Crystal record: Mn4S3Se (P3m1)

This crystal was modelled from Cd4S3Se (P3m1; itself made from CdS by substitution) by replacing Cd by Mn.

PBEsol: plane-wave DFT (VASP), gave the structure
SevenNet-l3i5: machine-learned potential, relaxed for itself
r2SCAN: meta-GGA DFT (VASP), at the PBEsol geometry

Computing times, on virtual CPUs of a shared Intel Xeon server
Method | k-points | One run
PBEsol (VASP) | 10×10×3 | 6.2 min on 2 CPUs
r2SCAN (VASP) | 10×10×3 | 10 min on 6 CPUs
SevenNet-l3i5 | n/a | under 1 s on 1 CPU
One run is the wall time to compute the 8-atom cell from scratch, at fixed geometry with those k-points, plus any analysis of its bands, orbitals and charges, which differs between methods.

The formation energy's elemental references include antiferromagnetic fcc Mn and the S8 molecule. The spins were started parallel, and another order may lie lower.

data_Mn4S3Se
_symmetry_space_group_name_H-M 'P3m1'
_symmetry_Int_Tables_number 156
_cell_length_a 3.98
_cell_length_b 3.98
_cell_length_c 12.867
_cell_angle_alpha 90
_cell_angle_beta 90
_cell_angle_gamma 120
loop_
_atom_site_label
_atom_site_fract_x
_atom_site_fract_y
_atom_site_fract_z
S1 0.3333 0.6667 0.56
S2 0 0 0.8036
S3 0 0 0.3168
Se1 0.3333 0.6667 0.0639
Mn1 0.3333 0.6667 0.7469
Mn2 0 0 0.9889
Mn3 0.3333 0.6667 0.2616
Mn4 0 0 0.5043

At 0 K, SevenNet-l3i5 finds no imaginary vibration in a supercell of 32 atoms.

Property | Method and value
Band gap (eV) | PBEsol gives 0.00, r2SCAN gives 0.46
Formation energy (eV/atom) | PBEsol gives −0.310, SevenNet-l3i5 gives −0.491
Spin moment per atom (μB) | PBEsol gives 2.45, r2SCAN gives 2.50
Volume per atom (Å³) | PBEsol gives 22.06, SevenNet-l3i5 gives 23.41
Bulk modulus (GPa) | SevenNet-l3i5 gives 66

It has no band gap in PBEsol, and the states at the Fermi level are mainly Mn d.